Crystal record: NdFe6Si6 (P6/mmm)

The starting structure is that of ScCr6Ge6 (P6/mmm), with Sc replaced by Nd, Cr replaced by Fe, and Ge replaced by Si.

Method
VASP relaxed the atoms and the lattice in PBE, with PBE PAW potentials (Si, Fe_pv, Nd_3), a 520 eV cutoff, Gaussian smearing of 0.1 eV and 6×6×4 k-points along the computed cell's own vectors. The spins are collinear and spin–orbit coupling is left out, so no moment has an orbital part. An atom's moment is the part within a sphere round it, so the atoms' moments needn't add up to the cell's. In a test, such moments on V to Ni lay typically 0.2 to 0.4 μB from measured ordered moments. In a test, a search of spin orders like the one below ended with antiparallel spins for three in four known antiferromagnets, and with parallel ones for seven in eight ferromagnets.

Computing times, on virtual CPUs of a shared server
Method | k-points | Work | Runs | Total CPU time
PBE (VASP) | 6×6×4 | 1 cell of 13 atoms, relaxed | 7 | 8.5 h
A total includes any relaxation, mostly from another method's geometry, and further runs for band edges, spin states, other properties or references, whose cells and meshes can differ.

The 4f electrons of Nd are frozen in the core, as in Nd³⁺, so no computed moment includes theirs. By Hund's rules the free ion has 3.27 μB, from spin and orbit together, and a crystal's field can lower that. The PBE formation energy is against the pure elements, each relaxed by the same method, and has no fitted corrections. In a test on known compounds, such values lay typically 0.05 eV per atom from measured enthalpies, and over 0.18 in one case of ten. It doesn't show whether the crystal is stable against other compounds.

Structure
The crystal is hexagonal (P6/mmm). Its 13-atom cell in POSCAR format:
NdFe6Si6
1.0
4.9733 0 0
-2.4867 4.307 0
0 0 7.9072
Si Fe Nd
6 6 1
Direct
0.6667 0.3333 0
0.3333 0.6667 0
0.6667 0.3333 0.5
0.3333 0.6667 0.5
0 0 0.6474
0 0 0.3526
0.5 0.5 0.7456
0.5 0 0.7456
0 0.5 0.7456
0.5 0.5 0.2544
0.5 0 0.2544
0 0.5 0.2544
0 0 0

Spin moments in μB, without the 4f electrons of Nd, in the same order of atoms:
PBE: 0.00 0.00 0.00 0.00 −0.04 0.04 1.49 1.49 1.49 −1.49 −1.49 −1.49 0.00

Results
Net spin moment of the 13-atom cell, without the 4f electrons of Nd: PBE gives 0.00 μB
Formation energy: PBE gives −0.412 eV/atom
Volume: PBE gives 13.03 Å³ per atom

In PBE the state given has antiparallel spins that cancel, and no gap or one of under 0.1 eV. Its spins started with sizes of 3 μB on Fe. The crystal was first relaxed from a start with parallel spins, and two other patterns of signs were then tried at that geometry. The lower lay 20 meV per atom of Fe below the first state, so it was relaxed in its turn and is the one given. The first had parallel spins, with a net moment of 7.39 μB for this cell. An order that wasn't tried may lie lower. The relaxation kept the symmetry of the atoms and their starting spins. Any distortions of under 0.02 Å were then averaged out.